Cs3RbC4N4 (Fmm2)

Cs3RbC4N4 was modelled from KCN (Pmmn) by replacing K by Rb, then replacing 75% of the Rb by Cs in an ordered pattern.

Structure relaxed by HSE06 in our DFT code. Relaxed separately: r2SCAN (our DFT code), the machine-learned potential MACE-MPA-0 and PBEsol (our DFT code).

Computing times, on virtual CPUs of a shared AMD EPYC server
Method | k-points | One run
HSE06 (our DFT code) | 4×4×4 | 2 min on 2 CPUs
PBEsol (our DFT code) | 4×4×4 | 35 s on 1 CPU
r2SCAN (our DFT code) | 4×4×4 | 66 s on 1 CPU
HSE06+BSE (VASP) | 3×3×3 | not given
MACE-MPA-0 | n/a | under 1 s on 1 CPU
One run is the wall time to compute the 12-atom cell from scratch, at fixed geometry with those k-points, plus any analysis of its bands, orbitals and charges, which differs between methods. The time of a method with +BSE in its name includes its semilocal bands and screening, but not the run whose gap it borrows.

The formation energy's elemental references include diamond-cubic C.

Orthorhombic, Fmm2 (No. 42), with a = 9.536 Å, b = 13.784 Å, c = 11.167 Å
C 8d (0.225, 0, 0.3282), 8c (0, 0.2568, 0.1690)
N 8d (0.252, 0, 0.4300), 8c (0, 0.2260, 0.0718)
Cs 8b (1/4, 1/4, 0.3836), 4a (0, 0, 0.6271)
Rb 4a (0, 0, 0.1077)

Rb has 2 C at 3.27 and 4 N at 3.08 to 3.14 Å.

At 0 K, HSE06 finds no imaginary vibration at the zone centre, though N12 in the program VASP finds it unstable, with imaginary vibration at the zone centre (down to 28i cm⁻¹).

Property | Method and value
Band gap (eV) | HSE06 gives 6.55, r2SCAN gives 5.44, PBEsol gives 4.79
Formation energy (eV/atom) | HSE06 gives −0.298, r2SCAN gives −0.410, MACE-MPA-0 gives −0.327, PBEsol gives −0.226
Volume per atom (Å³) | HSE06 gives 30.58, r2SCAN gives 30.09, MACE-MPA-0 gives 29.77, PBEsol gives 28.98
Mean static permittivity | PBEsol gives 5.2
Bulk modulus (GPa) | PBEsol gives 13
Harmonic-mean electron mass (m_e) | r2SCAN gives 1.148, PBEsol gives 1.025
Long-wavelength refractive index | PBEsol gives 1.48
Shear modulus (GPa) | PBEsol gives 3
Debye temperature from elasticity (K) | PBEsol gives 116

In HSE06 the gap is indirect. Excitons were added by the Bethe-Salpeter equation (HSE06+BSE, in VASP), on PBEsol bands moved rigidly to the gap of HSE06. A supercell's folded zone can make an indirect gap and its exciton count as direct. In tests, such excitons' binding energies lay up to 35% above those of published calculations. The ions are held still. In a polar crystal their screening weakens the real binding, at times severalfold if it is well under 1 eV. The equation's k-mesh and limited bands can put its refractive index 5% off, or 10% near the absorption edge. HSE06's gap is often 1 to 3 eV too narrow in a wide-gap crystal, and about 1 eV in a thin film, which puts the excitons too low by as much, and an index up to 15% too high. In HSE06+BSE, the lowest direct exciton's binding energy is 2.99 eV, the lowest bright exciton's energy is 3.81 eV and the mean refractive index at 589 nm is 1.58. The binding energy counts from the smallest direct gap, and that exciton is bright.